Relaxed structures: Sc4Ir7Co

In Sc4Ir7Co, every Sc atom was replaced by Ti, Zr or Hf. Each began in the structure of Sc4Ir7Co, and the atoms and the lattice relaxed within its symmetry.

Ti4Ir7Co (C2/m), held on the lattice of Sc4Ir7Co, relaxed in PBEsol:
{"group": "C2/m", "cell": {"a": 8.763, "b": 5.184, "c": 8.974, "beta": 110.33}, "sites": [["Co", "2c", 0, 0, 0.5], ["Ir", "2b", 0, 0.5, 0], ["Ir", "4e", 0.25, 0.25, 0], ["Ir", "4f", 0.25, 0.25, 0.5], ["Ir", "4i", 0.2371, 0, 0.7457], ["Ti", "4i", 0.0539, 0, 0.189], ["Ti", "4i", 0.0676, 0.5, 0.6866]]}
